Crystal record: In2AlGa3P6 (P1)

This crystal was modelled from InAl2P3 (Cc) by replacing 75% of the Al by Ga in an ordered pattern.

How was it computed?
r2SCAN: meta-GGA DFT (our DFT code), gave the structure
HSE06: hybrid DFT (our DFT code), at the r2SCAN geometry
PBEsol: plane-wave DFT (our DFT code), relaxed for itself

Computing times, on virtual CPUs of a shared AMD EPYC server
Method | k-points | One run
r2SCAN (our DFT code) | 4×4×4 | 1.8 min on 1 CPU
PBEsol (our DFT code) | 4×4×4 | 67 s on 1 CPU
r2SCAN+D3(BJ)-ATM (our DFT code) | 4×4×4 | 58 s on 1 CPU
SCAN+rVV10 (VASP) | 4×4×4 | not given
HSE06 (our DFT code) | 3×3×2 | 79 s on 1 CPU
One run is the wall time to compute the 12-atom cell from scratch, at fixed geometry with those k-points, plus any analysis of its bands, orbitals and charges, which differs between methods.

The formation energy's elemental references include orthorhombic P.

Where are the atoms?
The crystal is triclinic, P1 (No. 1), with a = 6.851 Å, b = 6.859 Å, c = 6.868 Å, α = 60.0°, β = 80.5°, γ = 70.7°. Its sites are Ga (0.000, 0.417, 0.167), (1/2, 0.253, 0.492), (0.000, 0.745, 0.508); Al (0.500, 0.583, 0.834); P (0.367, 0.311, 0.164), (0.868, 0.475, 0.837), (0.869, 0.127, 0.479), (0.369, 0.607, 0.521), (0.390, 0.957, 0.813), (0.890, 0.770, 0.187); In (0.000, 0.086, 0.828), (0.499, 0.914, 0.172).

What is known of its stability?
At 0 K, r2SCAN finds no imaginary vibration at the zone centre.

What does the calculation predict?
Band gap (eV): r2SCAN gives 1.91, HSE06 gives 2.29, PBEsol gives 1.42
Formation energy (eV/atom): r2SCAN gives −0.500, PBEsol gives −0.361
Volume per atom (Å³): r2SCAN gives 21.99, PBEsol gives 21.78
Mean static permittivity: r2SCAN gives 11.6, PBEsol gives 12.9
Bulk modulus (GPa): PBEsol gives 79

In r2SCAN the gap is direct; the valence edge is mainly P p; the conduction edge is mainly P s and Ga s.